Relaxed structures: In2Ga2P3Sb

In In2Ga2P3Sb, every Sb atom was replaced by As or Bi. Each began in the structure of In2Ga2P3Sb, and the atoms and the lattice relaxed within its symmetry.

In2Ga2P3Sb (R3m), relaxed in r2SCAN (our DFT code):
{"group": "R3m", "cell": {"a": 4.139, "c": 40.638}, "sites": [["Ga", "3a", 0, 0, 0.0026], ["Ga", "3a", 0, 0, 0.2467], ["In", "3a", 0, 0, 0.5007], ["In", "3a", 0, 0, 0.7496], ["P", "3a", 0, 0, 0.1888], ["P", "3a", 0, 0, 0.4378], ["P", "3a", 0, 0, 0.6864], ["Sb", "3a", 0, 0, 0.9374]]}

In2Ga2P3Sb (R3m), relaxed in PBEsol (our DFT code):
{"group": "R3m", "cell": {"a": 4.122, "c": 40.485}, "sites": [["Ga", "3a", 0, 0, 0.7534], ["Ga", "3a", 0, 0, 0.997], ["In", "3a", 0, 0, 0.2505], ["In", "3a", 0, 0, 0.4995], ["P", "3a", 0, 0, 0.3136], ["P", "3a", 0, 0, 0.5622], ["P", "3a", 0, 0, 0.8113], ["Sb", "3a", 0, 0, 0.0624]]}

In2Ga2P3Sb (R3m), relaxed in SG4 (VASP):
{"group": "R3m", "cell": {"a": 4.114, "c": 40.427}, "sites": [["Ga", "3a", 0, 0, 0.0031], ["Ga", "3a", 0, 0, 0.2464], ["In", "3a", 0, 0, 0.5005], ["In", "3a", 0, 0, 0.7495], ["P", "3a", 0, 0, 0.1886], ["P", "3a", 0, 0, 0.4378], ["P", "3a", 0, 0, 0.6864], ["Sb", "3a", 0, 0, 0.9377]]}

In2Ga2P3As (R3m), relaxed in r2SCAN (our DFT code):
{"group": "R3m", "cell": {"a": 4.053, "c": 39.852}, "sites": [["As", "3a", 0, 0, 0.0626], ["Ga", "3a", 0, 0, 0.001], ["Ga", "3a", 0, 0, 0.7494], ["In", "3a", 0, 0, 0.2521], ["In", "3a", 0, 0, 0.4982], ["P", "3a", 0, 0, 0.3163], ["P", "3a", 0, 0, 0.5621], ["P", "3a", 0, 0, 0.8084]]}

In2Ga2P3As (R3m), relaxed in PBEsol (our DFT code):
{"group": "R3m", "cell": {"a": 4.04, "c": 39.706}, "sites": [["As", "3a", 0, 0, 0.0626], ["Ga", "3a", 0, 0, 0.0008], ["Ga", "3a", 0, 0, 0.7494], ["In", "3a", 0, 0, 0.252], ["In", "3a", 0, 0, 0.4983], ["P", "3a", 0, 0, 0.3162], ["P", "3a", 0, 0, 0.5621], ["P", "3a", 0, 0, 0.8086]]}

In2Ga2P3Bi (R3m), relaxed in PBEsol (our DFT code):
{"group": "R3m", "cell": {"a": 4.153, "c": 40.971}, "sites": [["Bi", "3a", 0, 0, 0.9383], ["Ga", "3a", 0, 0, 0.0052], ["Ga", "3a", 0, 0, 0.2444], ["In", "3a", 0, 0, 0.4997], ["In", "3a", 0, 0, 0.75], ["P", "3a", 0, 0, 0.1873], ["P", "3a", 0, 0, 0.4376], ["P", "3a", 0, 0, 0.6875]]}

In2Ga2P3Bi (R3m), relaxed in SG4 (VASP):
{"group": "R3m", "cell": {"a": 4.144, "c": 40.909}, "sites": [["Bi", "3a", 0, 0, 0.0616], ["Ga", "3a", 0, 0, 0.7557], ["Ga", "3a", 0, 0, 0.9946], ["In", "3a", 0, 0, 0.25], ["In", "3a", 0, 0, 0.5003], ["P", "3a", 0, 0, 0.3125], ["P", "3a", 0, 0, 0.5624], ["P", "3a", 0, 0, 0.8128]]}

In2Ga2P3As (R3m), held on the lattice of In2Ga2P3Sb, relaxed in r2SCAN (our DFT code):
{"group": "R3m", "cell": {"a": 4.139, "c": 40.639}, "sites": [["As", "3a", 0, 0, 0.0627], ["Ga", "3a", 0, 0, 0.0011], ["Ga", "3a", 0, 0, 0.7496], ["In", "3a", 0, 0, 0.2517], ["In", "3a", 0, 0, 0.4981], ["P", "3a", 0, 0, 0.316], ["P", "3a", 0, 0, 0.5621], ["P", "3a", 0, 0, 0.8086]]}

In2Ga2P3As (R3m), held on the lattice of In2Ga2P3Sb, relaxed in PBEsol (our DFT code):
{"group": "R3m", "cell": {"a": 4.122, "c": 40.485}, "sites": [["As", "3a", 0, 0, 0.0627], ["Ga", "3a", 0, 0, 0.0009], ["Ga", "3a", 0, 0, 0.7496], ["In", "3a", 0, 0, 0.2517], ["In", "3a", 0, 0, 0.4982], ["P", "3a", 0, 0, 0.316], ["P", "3a", 0, 0, 0.5621], ["P", "3a", 0, 0, 0.8088]]}
